Relaxed structures: Sn2SiGe2

In Sn2SiGe2, every Sn atom was replaced by Mg, Pd, Pt or Pb. Each began in the structure of Sn2SiGe2, and the atoms and the lattice relaxed within its symmetry.

Sn2SiGe2 (Cm), relaxed in PBEsol (our DFT code):
{"group": "Cm", "cell": {"a": 21.931, "b": 4.209, "c": 5.97, "beta": 105.52}, "sites": [["Ge", "2a", 0.3048, 0.5, 0.8288], ["Ge", "2a", 0.4016, 0.5, 0.1591], ["Ge", "2a", 0.4072, 0, 0.3962], ["Ge", "2a", 0.4938, 0, 0.7614], ["Si", "2a", 0.207, 0.5, 0.9384], ["Si", "2a", 0.4874, 0.5, 0.9746], ["Sn", "2a", 0.089, 0, 0.3152], ["Sn", "2a", 0.0993, 0.5, 0.6231], ["Sn", "2a", 0.202, 0, 0.1836], ["Sn", "2a", 0.3081, 0, 0.5696]]}

Sn2SiGe2 (Cm), relaxed in BEEF-vdW (VASP):
{"group": "Cm", "cell": {"a": 22.373, "b": 4.293, "c": 6.101, "beta": 105.51}, "sites": [["Ge", "2a", 0.3042, 0.5, 0.8281], ["Ge", "2a", 0.4017, 0.5, 0.1583], ["Ge", "2a", 0.4073, 0, 0.398], ["Ge", "2a", 0.4941, 0, 0.7636], ["Si", "2a", 0.207, 0.5, 0.9377], ["Si", "2a", 0.4877, 0.5, 0.9772], ["Sn", "2a", 0.0891, 0, 0.3153], ["Sn", "2a", 0.0996, 0.5, 0.623], ["Sn", "2a", 0.2019, 0, 0.1802], ["Sn", "2a", 0.3075, 0, 0.5685]]}

Mg2SiGe2 (Cm), relaxed in BEEF-vdW (VASP):
{"group": "Cm", "cell": {"a": 20.896, "b": 3.838, "c": 5.418, "beta": 94.35}, "sites": [["Ge", "2a", 0.0039, 0.5, 0.4909], ["Ge", "2a", 0.0874, 0, 0.0315], ["Ge", "2a", 0.1161, 0.5, 0.3165], ["Ge", "2a", 0.2535, 0, 0.8301], ["Mg", "2a", 0.1567, 0.5, 0.8032], ["Mg", "2a", 0.2588, 0.5, 0.4038], ["Mg", "2a", 0.381, 0, 0.7092], ["Mg", "2a", 0.4267, 0.5, 0.209], ["Si", "2a", 0.3315, 0, 0.1868], ["Si", "2a", 0.4845, 0.5, 0.7689]]}

Mg2SiGe2 (Cm), relaxed in r2SCAN (our DFT code):
{"group": "Cm", "cell": {"a": 20.556, "b": 3.762, "c": 5.459, "beta": 94.02}, "sites": [["Ge", "2a", 0.004, 0.5, 0.5033], ["Ge", "2a", 0.0886, 0, 0.0425], ["Ge", "2a", 0.1139, 0.5, 0.3191], ["Ge", "2a", 0.2537, 0, 0.8168], ["Mg", "2a", 0.1549, 0.5, 0.7976], ["Mg", "2a", 0.257, 0.5, 0.4082], ["Mg", "2a", 0.3817, 0, 0.7059], ["Mg", "2a", 0.4286, 0.5, 0.2104], ["Si", "2a", 0.3295, 0, 0.1711], ["Si", "2a", 0.4881, 0.5, 0.7752]]}

Mg2SiGe2 (Cm), relaxed in HSE06 (our DFT code):
{"group": "Cm", "cell": {"a": 20.635, "b": 3.754, "c": 5.471, "beta": 93.9}, "sites": [["Ge", "2a", 0.0047, 0.5, 0.5039], ["Ge", "2a", 0.0881, 0, 0.0427], ["Ge", "2a", 0.1139, 0.5, 0.3184], ["Ge", "2a", 0.2538, 0, 0.8228], ["Mg", "2a", 0.1544, 0.5, 0.7961], ["Mg", "2a", 0.2562, 0.5, 0.4027], ["Mg", "2a", 0.3815, 0, 0.7057], ["Mg", "2a", 0.4291, 0.5, 0.2093], ["Si", "2a", 0.3302, 0, 0.1735], ["Si", "2a", 0.4883, 0.5, 0.7749]]}

Pd2SiGe2 (Cm), relaxed in BEEF-vdW (VASP):
{"group": "Cm", "cell": {"a": 18.153, "b": 3.98, "c": 5.123, "beta": 90.49}, "sites": [["Ge", "2a", 0.0894, 0, 0.6837], ["Ge", "2a", 0.1054, 0.5, 0.3878], ["Ge", "2a", 0.219, 0, 0.9016], ["Ge", "2a", 0.4789, 0, 0.1689], ["Pd", "2a", 0.234, 0.5, 0.2311], ["Pd", "2a", 0.3069, 0.5, 0.7363], ["Pd", "2a", 0.3883, 0.5, 0.2451], ["Pd", "2a", 0.4188, 0, 0.6353], ["Si", "2a", 0.2983, 0, 0.4163], ["Si", "2a", 0.4609, 0.5, 0.8438]]}

Pd2SiGe2 (Cm), relaxed in r2SCAN (our DFT code):
{"group": "Cm", "cell": {"a": 17.788, "b": 3.961, "c": 4.998, "beta": 91.07}, "sites": [["Ge", "2a", 0.0911, 0, 0.6769], ["Ge", "2a", 0.1061, 0.5, 0.3833], ["Ge", "2a", 0.2185, 0, 0.9057], ["Ge", "2a", 0.4781, 0, 0.1721], ["Pd", "2a", 0.235, 0.5, 0.2269], ["Pd", "2a", 0.3064, 0.5, 0.735], ["Pd", "2a", 0.3909, 0.5, 0.2452], ["Pd", "2a", 0.4172, 0, 0.6392], ["Si", "2a", 0.2943, 0, 0.4267], ["Si", "2a", 0.4625, 0.5, 0.8389]]}

Pd2SiGe2 (Cm), relaxed in HSE06 (our DFT code):
{"group": "Cm", "cell": {"a": 18.001, "b": 3.914, "c": 4.968, "beta": 90.65}, "sites": [["Ge", "2a", 0.0918, 0, 0.6771], ["Ge", "2a", 0.1061, 0.5, 0.3788], ["Ge", "2a", 0.218, 0, 0.8987], ["Ge", "2a", 0.4777, 0, 0.1853], ["Pd", "2a", 0.2341, 0.5, 0.2271], ["Pd", "2a", 0.3036, 0.5, 0.7324], ["Pd", "2a", 0.3892, 0.5, 0.2449], ["Pd", "2a", 0.4156, 0, 0.6547], ["Si", "2a", 0.2985, 0, 0.409], ["Si", "2a", 0.4654, 0.5, 0.842]]}

Pt2SiGe2 (Cm), relaxed in BEEF-vdW (VASP):
{"group": "Cm", "cell": {"a": 17.984, "b": 3.851, "c": 5.559, "beta": 90.41}, "sites": [["Ge", "2a", 0.0897, 0, 0.6984], ["Ge", "2a", 0.115, 0.5, 0.4251], ["Ge", "2a", 0.2148, 0, 0.9302], ["Ge", "2a", 0.4889, 0, 0.213], ["Pt", "2a", 0.2408, 0.5, 0.243], ["Pt", "2a", 0.2977, 0.5, 0.7465], ["Pt", "2a", 0.3998, 0.5, 0.1683], ["Pt", "2a", 0.4119, 0, 0.5828], ["Si", "2a", 0.2865, 0, 0.4526], ["Si", "2a", 0.455, 0.5, 0.7901]]}

Pt2SiGe2 (Cm), relaxed in r2SCAN (our DFT code):
{"group": "Cm", "cell": {"a": 17.74, "b": 3.801, "c": 5.485, "beta": 90.92}, "sites": [["Ge", "2a", 0.0921, 0, 0.6926], ["Ge", "2a", 0.1154, 0.5, 0.4199], ["Ge", "2a", 0.2147, 0, 0.93], ["Ge", "2a", 0.4877, 0, 0.227], ["Pt", "2a", 0.241, 0.5, 0.24], ["Pt", "2a", 0.297, 0.5, 0.7479], ["Pt", "2a", 0.4014, 0.5, 0.162], ["Pt", "2a", 0.4096, 0, 0.5862], ["Si", "2a", 0.2834, 0, 0.458], ["Si", "2a", 0.4578, 0.5, 0.7864]]}

Pt2SiGe2 (Cm), relaxed in HSE06 (our DFT code):
{"group": "Cm", "cell": {"a": 17.854, "b": 3.821, "c": 5.358, "beta": 90.84}, "sites": [["Ge", "2a", 0.0926, 0, 0.6891], ["Ge", "2a", 0.1153, 0.5, 0.4118], ["Ge", "2a", 0.2154, 0, 0.9206], ["Ge", "2a", 0.485, 0, 0.239], ["Pt", "2a", 0.2402, 0.5, 0.2321], ["Pt", "2a", 0.2956, 0.5, 0.7378], ["Pt", "2a", 0.3987, 0.5, 0.1733], ["Pt", "2a", 0.409, 0, 0.6104], ["Si", "2a", 0.2873, 0, 0.4378], ["Si", "2a", 0.4609, 0.5, 0.7981]]}

Pb2SiGe2 (Cm), relaxed in BEEF-vdW (VASP):
{"group": "Cm", "cell": {"a": 23.203, "b": 4.302, "c": 6.39, "beta": 105.47}, "sites": [["Ge", "2a", 0.308, 0.5, 0.8448], ["Ge", "2a", 0.4024, 0.5, 0.1611], ["Ge", "2a", 0.41, 0, 0.3942], ["Ge", "2a", 0.489, 0, 0.7606], ["Pb", "2a", 0.0833, 0, 0.293], ["Pb", "2a", 0.1002, 0.5, 0.6442], ["Pb", "2a", 0.2028, 0, 0.18], ["Pb", "2a", 0.3113, 0, 0.5745], ["Si", "2a", 0.2126, 0.5, 0.9351], ["Si", "2a", 0.4804, 0.5, 0.9626]]}

Pb2SiGe2 (Cm), relaxed in HSE06 (our DFT code):
{"group": "Cm", "cell": {"a": 22.623, "b": 4.235, "c": 6.214, "beta": 105.45}, "sites": [["Ge", "2a", 0.3071, 0.5, 0.8409], ["Ge", "2a", 0.4017, 0.5, 0.1603], ["Ge", "2a", 0.4091, 0, 0.3928], ["Ge", "2a", 0.4898, 0, 0.7578], ["Pb", "2a", 0.085, 0, 0.2963], ["Pb", "2a", 0.0997, 0.5, 0.6396], ["Pb", "2a", 0.2037, 0, 0.1847], ["Pb", "2a", 0.3114, 0, 0.5767], ["Si", "2a", 0.2107, 0.5, 0.9371], ["Si", "2a", 0.4819, 0.5, 0.9638]]}

Pb2SiGe2 (Cm), held on the lattice of Sn2SiGe2, relaxed in PBEsol (our DFT code):
{"group": "Cm", "cell": {"a": 21.931, "b": 4.209, "c": 5.97, "beta": 105.52}, "sites": [["Ge", "2a", 0.3074, 0.5, 0.8384], ["Ge", "2a", 0.4015, 0.5, 0.164], ["Ge", "2a", 0.4124, 0, 0.3869], ["Ge", "2a", 0.4907, 0, 0.7632], ["Pb", "2a", 0.0809, 0, 0.2954], ["Pb", "2a", 0.1006, 0.5, 0.6421], ["Pb", "2a", 0.202, 0, 0.1906], ["Pb", "2a", 0.3143, 0, 0.5771], ["Si", "2a", 0.2117, 0.5, 0.9432], ["Si", "2a", 0.4786, 0.5, 0.9491]]}

Pb2SiGe2 (Cm), held on the lattice of Sn2SiGe2, relaxed in BEEF-vdW (VASP):
{"group": "Cm", "cell": {"a": 22.373, "b": 4.293, "c": 6.101, "beta": 105.52}, "sites": [["Ge", "2a", 0.3073, 0.5, 0.8389], ["Ge", "2a", 0.4016, 0.5, 0.1624], ["Ge", "2a", 0.4121, 0, 0.3886], ["Ge", "2a", 0.4905, 0, 0.7638], ["Pb", "2a", 0.0809, 0, 0.295], ["Pb", "2a", 0.1013, 0.5, 0.644], ["Pb", "2a", 0.2018, 0, 0.1864], ["Pb", "2a", 0.3133, 0, 0.5763], ["Si", "2a", 0.2126, 0.5, 0.9429], ["Si", "2a", 0.4787, 0.5, 0.9516]]}

Pb2SiGe2 (Cm), held on the lattice of Sn2SiGe2, relaxed in r2SCAN (our DFT code):
{"group": "Cm", "cell": {"a": 21.976, "b": 4.223, "c": 5.983, "beta": 105.51}, "sites": [["Ge", "2a", 0.3072, 0.5, 0.8396], ["Ge", "2a", 0.4019, 0.5, 0.1625], ["Ge", "2a", 0.4108, 0, 0.3882], ["Ge", "2a", 0.4906, 0, 0.7603], ["Pb", "2a", 0.0826, 0, 0.2998], ["Pb", "2a", 0.1002, 0.5, 0.6385], ["Pb", "2a", 0.2022, 0, 0.1877], ["Pb", "2a", 0.3127, 0, 0.5774], ["Si", "2a", 0.2111, 0.5, 0.9411], ["Si", "2a", 0.4807, 0.5, 0.955]]}

Pb2SiGe2 (Cm), held on the lattice of Sn2SiGe2, relaxed in HSE06 (our DFT code):
{"group": "Cm", "cell": {"a": 21.965, "b": 4.222, "c": 5.98, "beta": 105.51}, "sites": [["Ge", "2a", 0.3067, 0.5, 0.8382], ["Ge", "2a", 0.4017, 0.5, 0.1621], ["Ge", "2a", 0.4103, 0, 0.3896], ["Ge", "2a", 0.4913, 0, 0.7601], ["Pb", "2a", 0.0833, 0, 0.301], ["Pb", "2a", 0.1004, 0.5, 0.6362], ["Pb", "2a", 0.2022, 0, 0.1872], ["Pb", "2a", 0.3122, 0, 0.5769], ["Si", "2a", 0.2104, 0.5, 0.9411], ["Si", "2a", 0.4814, 0.5, 0.9575]]}
